Relaxed structures: Ga5BAs6

In Ga5BAs6, one As atom in 12 (site 4 of 4) was replaced by Si, Se or Sb. All runs used one cell of 24 atoms, in which the atoms and the lattice relaxed.

Si substituting for As (site 4 of 4) in Ga5BAs6 (Pmm2), 1 in 12, relaxed in PBEsol (GPAW):
{"group": "Amm2", "cell": {"a": 11.783, "b": 7.742, "c": 11.142}, "sites": [["As", "2a", 0, 0, 0.1185], ["As", "4c", 0.3552, 0, 0.117], ["As", "4c", 0.3556, 0, 0.6161], ["As", "4e", 0.5, 0.2499, 0.9052], ["As", "8f", 0.1728, 0.2469, 0.3675], ["B", "2b", 0.5, 0, 0.0077], ["B", "2b", 0.5, 0, 0.5075], ["Ga", "4c", 0.1728, 0, 0.5037], ["Ga", "4c", 0.1759, 0, 0.9972], ["Ga", "4d", 0, 0.2434, 0.7469], ["Ga", "8f", 0.3482, 0.2492, 0.7518], ["Si", "2a", 0, 0, 0.6168]]}

Se substituting for As (site 4 of 4) in Ga5BAs6 (Pmm2), 1 in 12, relaxed in PBEsol (GPAW):
{"group": "Amm2", "cell": {"a": 11.928, "b": 7.834, "c": 11.052}, "sites": [["As", "2a", 0, 0, 0.1131], ["As", "4c", 0.3574, 0, 0.1178], ["As", "4c", 0.3593, 0, 0.6194], ["As", "4e", 0.5, 0.2495, 0.4084], ["As", "8f", 0.1735, 0.2483, 0.8661], ["B", "2b", 0.5, 0, 0.0067], ["B", "2b", 0.5, 0, 0.507], ["Ga", "4c", 0.1798, 0, 0.9993], ["Ga", "4c", 0.1852, 0, 0.4961], ["Ga", "4d", 0, 0.242, 0.2504], ["Ga", "8f", 0.3515, 0.2491, 0.2529], ["Se", "2a", 0, 0, 0.6146]]}

Sb substituting for As (site 4 of 4) in Ga5BAs6 (Pmm2), 1 in 12, relaxed in PBEsol (GPAW):
{"group": "Amm2", "cell": {"a": 11.882, "b": 7.859, "c": 11.139}, "sites": [["As", "2a", 0, 0, 0.1174], ["As", "4c", 0.3562, 0, 0.1175], ["As", "4c", 0.3589, 0, 0.6179], ["As", "4e", 0.5, 0.25, 0.4055], ["As", "8f", 0.1755, 0.25, 0.8677], ["B", "2b", 0.5, 0, 0.0079], ["B", "2b", 0.5, 0, 0.5077], ["Ga", "4c", 0.1774, 0, 0.9985], ["Ga", "4c", 0.187, 0, 0.4949], ["Ga", "4d", 0, 0.2396, 0.2538], ["Ga", "8f", 0.35, 0.2495, 0.7509], ["Sb", "2a", 0, 0, 0.6167]]}
